Orthorhombic Ge2SSe from first principles

The starting structure is that of GeSe (Pnma), with 1/2 of the Se replaced by S in one ordered arrangement.

Method
Our DFT code relaxed the cell in rVV10, with our DFT code's soft PAW datasets, plane waves to 420 eV, Gaussian smearing of 0.02 eV. That geometry also served for G0W0@PBE (VASP) and mBJ (VASP).

Computing times, on virtual CPUs of a shared Intel Xeon (Granite Rapids) server
Method | k-points | One run
rVV10 (our DFT code) | 7×3×6 | 75 s on 1 CPU
mBJ (VASP) | 7×3×6 | not given
HSE06@PBE (GPAW) | 4×2×3 | not given
G0W0@PBE (VASP) | 3×1×3 | not given
One run is the wall time to compute the 8-atom cell from scratch, at fixed geometry with those k-points, plus any analysis of its bands, orbitals and charges, which differs between methods.

The G0W0@PBE gap is rough, as its k-mesh is coarse. The formation energy's elemental references include the S8 molecule. The geometry comes from the rVV10 functional, which tends to make lattice constants too large, by up to about 3%.

Structure
{"space_group": "Pmn21 (No. 31)", "abc_angstrom": [3.834, 10.989, 4.478], "angles": [90, 90, 90], "sites": [["S", "2a", 0, 0.4033, 0.996], ["Ge", "2a", 0, 0.6211, 0.1359], ["Ge", "2a", 0, 0.1291, 0.3791], ["Se", "2a", 0, 0.8939, 0.489]]}

Properties
Property | Method and value
Band gap (eV) | rVV10 gives 1.02, G0W0@PBE gives 1.41, mBJ gives 1.43
Formation energy (eV/atom) | rVV10 gives −0.344
Volume per atom (Å³) | rVV10 gives 23.58
Bulk modulus (GPa) | rVV10 gives 29

In rVV10 the gap is indirect; the valence edge is mainly Se p; the conduction edge is mainly Ge p. Local-orbital LDA in the program CP2K disagrees on the volume per atom, giving 20.36 Å³.

Experiment
The measured band gap is 1.28 eV (quoted by Lin et al., 2026; one of 2 reports; on samples of about this composition whose sites are disordered), while G0W0@PBE gives 1.41 eV. The measured smallest direct gap is 1.38 eV (Sabik et al., 2026; on samples of about this composition whose sites are disordered), while rVV10 gives 1.14 eV.

Stability
The polar vibrations of monochalcogenides of Ge, Sn or Pb are sensitive to the pseudopotential, the basis and, with a narrow gap or none, the k-mesh. Under one functional, two programs can differ on them by tens of cm⁻¹, and even on whether the cell is stable, so a difference between methods needn't come from the functional. At 0 K, rVV10 finds no imaginary vibration at the zone centre.